Monoclinic Al2InGaTeSe3 from first principles

This crystal was derived from In3GaTeSe3 (R3m; itself made from InSe by substitution) by replacing 66.7% of the In by Al in an ordered pattern.

VASP relaxed the cell in rev-vdW-DF2, with PBE PAW potentials (Al, Ga_d, Se, In_d, Te), a 450 eV cutoff, Gaussian smearing of 0.02 eV. That geometry also served for the hybrid HSE06+D3(BJ) (VASP).

Computing times, on virtual CPUs of a shared Intel Xeon server
Method | k-points | One run
rev-vdW-DF2 (VASP) | 7×4×2 | 2 min on 8 CPUs
r2SCAN+D3(BJ) (VASP) | 7×4×2 | 7.6 min on 2 CPUs
SCAN+rVV10 (VASP) | 7×4×2 | 10 min on 2 CPUs
PBE0 (VASP) | 4×2×1 | 4.1 min on 8 CPUs
HSE06+D3(BJ) (VASP) | 4×2×1 | 4.8 min on 8 CPUs
One run is the wall time to compute the 16-atom cell from scratch, at fixed geometry with those k-points, plus any analysis of its bands, orbitals and charges, which differs between methods.

Spin-orbit coupling is left out of the properties listed below, though the crystal holds Te.

Method | Band gap (eV) | Formation energy (eV/atom) | Volume per atom (Å³)
rev-vdW-DF2 | 0.68 | −0.540 | 27.51
HSE06+D3(BJ) | 1.46 | n/a | n/a

In rev-vdW-DF2 the gap is direct in this ordered cell; the valence edge is mainly Te p. PBE0 typically makes a semiconductor's gap 0.5 eV too wide. The hybrid PBE0 in the program VASP disagrees on the band gap, giving 2.12 eV.

At 0 K, the machine-learned potential PET-MAD-S 1.6+D3(BJ) finds no imaginary vibration in a supercell of 64 atoms. Its rev-vdW-DF2 energy of mixing from In3GaTeSe3 and Al3GaTeSe3 in the R3m structure is −11 meV/atom.

The crystal is monoclinic, Pm (No. 6), with a = 6.773 Å, b = 3.909 Å, c = 16.777 Å, β = 97.7°. Its sites are Ga 1a (0.002, 0, 0.0053), 1b (0.502, 1/2, 0.0053); Se 1a (0.313, 0, 0.9367), 1b (0.812, 1/2, 0.9368), 1b (0.907, 1/2, 0.2210), 1a (0.407, 0, 0.2214), 1a (0.917, 0, 0.7469), 1b (0.414, 1/2, 0.7468); Al 1a (0.052, 0, 0.1556), 1b (0.552, 1/2, 0.1557), 1b (0.067, 1/2, 0.6888), 1a (0.505, 0, 0.4963); In 1a (0.548, 0, 0.6579), 1b (0.002, 1/2, 0.5278); Te 1a (0.814, 0, 0.4214), 1b (0.301, 1/2, 0.4226).